Relaxed structures: MgHfPt14

One point defect at a time was put into MgHfPt14: Pt vacancy (site 4 of 5); Pt vacancy (site 5 of 5). The perfect cell has 32 atoms. Its lattice was held, and the atoms relaxed.

MgHfPt14 (P4/mmm), relaxed in r2SCAN:
{"group": "P4/mmm", "cell": {"a": 5.544, "c": 8.064}, "sites": [["Hf", "1c", 0.5, 0.5, 0], ["Mg", "1a", 0, 0, 0], ["Pt", "1b", 0, 0, 0.5], ["Pt", "1d", 0.5, 0.5, 0.5], ["Pt", "2e", 0, 0.5, 0.5], ["Pt", "2f", 0, 0.5, 0], ["Pt", "8r", 0.2499, 0.2499, 0.2476]]}

MgHfPt14 (P4/mmm), relaxed in PBEsol:
{"group": "P4/mmm", "cell": {"a": 5.52, "c": 8.001}, "sites": [["Hf", "1c", 0.5, 0.5, 0], ["Mg", "1a", 0, 0, 0], ["Pt", "1b", 0, 0, 0.5], ["Pt", "1d", 0.5, 0.5, 0.5], ["Pt", "2e", 0, 0.5, 0.5], ["Pt", "2f", 0, 0.5, 0], ["Pt", "8r", 0.25, 0.25, 0.2484]]}

A neutral Pt vacancy (site 4 of 5) in MgHfPt14 (P4/mmm), 32-atom cell, relaxed in r2SCAN:
{"group": "Fmmm", "cell": {"a": 11.087, "b": 11.087, "c": 16.129}, "sites": [["Hf", "8h", 0, 0.2403, 0], ["Mg", "8g", 0.24, 0, 0], ["Pt", "4b", 0, 0, 0.5], ["Pt", "8c", 0, 0.25, 0.25], ["Pt", "8d", 0.25, 0, 0.25], ["Pt", "8e", 0.25, 0.25, 0], ["Pt", "8f", 0.25, 0.25, 0.25], ["Pt", "8i", 0, 0, 0.2512], ["Pt", "32p", 0.123, 0.1226, 0.124], ["Pt", "32p", 0.1259, 0.126, 0.3774]]}

A neutral Pt vacancy (site 4 of 5) in MgHfPt14 (P4/mmm), 32-atom cell, relaxed in PBEsol:
{"group": "Fmmm", "cell": {"a": 11.041, "b": 11.041, "c": 16.001}, "sites": [["Hf", "8h", 0, 0.2403, 0], ["Mg", "8g", 0.2394, 0, 0], ["Pt", "4b", 0, 0, 0.5], ["Pt", "8c", 0, 0.25, 0.25], ["Pt", "8d", 0.25, 0, 0.25], ["Pt", "8e", 0.25, 0.25, 0], ["Pt", "8f", 0.25, 0.25, 0.25], ["Pt", "8i", 0, 0, 0.2513], ["Pt", "32p", 0.1232, 0.1231, 0.1248], ["Pt", "32p", 0.1258, 0.1259, 0.3771]]}

A neutral Pt vacancy (site 5 of 5) in MgHfPt14 (P4/mmm), 32-atom cell, relaxed in r2SCAN:
31
Lattice="-5.5436 5.5436 0 -5.5436 -5.5436 0 5.5436 0 8.0644" pbc="T T T"
Pt -5.537 -2.768 0.023
Pt -8.312 0.007 0.023
Pt -2.762 -0.007 0.022
Pt -5.551 2.782 0.022
Mg -5.497 -5.497 0.076
Hf -2.804 -2.804 0.05
Pt -6.926 -1.383 1.982
Pt -4.165 -1.443 2.008
Pt -1.375 -1.375 2.021
Pt -6.987 1.378 2.008
Pt -4.163 1.381 1.981
Pt -1.355 1.41 2.011
Pt -4.134 4.188 2.011
Pt -5.536 -2.778 4.002
Pt -2.825 -2.825 3.965
Pt -8.321 0.008 4.002
Pt -5.555 -0.011 4.043
Pt -2.773 -0.006 4.009
Pt 0.054 0.054 3.963
Pt -5.549 2.771 4.009
Pt -2.764 2.779 4.048
Pt -1.384 -1.384 5.995
Pt -1.388 -4.15 6.072
Pt -4.15 -1.388 6.072
Pt 1.374 -1.385 6.064
Pt -4.161 1.383 6.081
Pt -1.385 1.374 6.064
Pt 1.382 1.382 6.052
Pt -1.392 4.152 6.122
Hf -2.776 -2.776 8.05
Mg 0.001 0.001 8.051

A neutral Pt vacancy (site 5 of 5) in MgHfPt14 (P4/mmm), 32-atom cell, relaxed in PBEsol:
31
Lattice="-5.5205 5.5205 0 -5.5205 -5.5205 0 5.5205 0 8.0006" pbc="T T T"
Pt -5.519 -2.748 0.02
Pt -8.269 0.001 0.02
Pt -2.748 -0.009 0.017
Pt -5.53 2.773 0.017
Mg -5.467 -5.467 0.082
Hf -2.796 -2.796 0.051
Pt -6.898 -1.377 1.976
Pt -4.148 -1.43 1.999
Pt -1.373 -1.373 2.006
Pt -6.95 1.372 1.999
Pt -4.145 1.375 1.976
Pt -1.359 1.403 2.005
Pt -4.118 4.161 2.005
Pt -2.81 -2.81 3.936
Pt 0.05 0.05 3.933
Pt -5.512 -2.767 3.972
Pt -8.287 0.008 3.972
Pt -5.529 -0.009 4.009
Pt -2.759 -0.009 3.982
Pt -5.53 2.761 3.982
Pt -2.755 2.765 4.013
Pt -1.378 -1.378 5.949
Pt -1.382 -4.136 6.015
Pt -4.136 -1.382 6.015
Pt 1.373 -1.38 6.007
Pt -4.143 1.377 6.027
Pt -1.38 1.373 6.007
Pt 1.377 1.377 5.997
Pt -1.385 4.135 6.06
Hf -2.765 -2.765 7.985
Mg 0.004 0.004 7.987
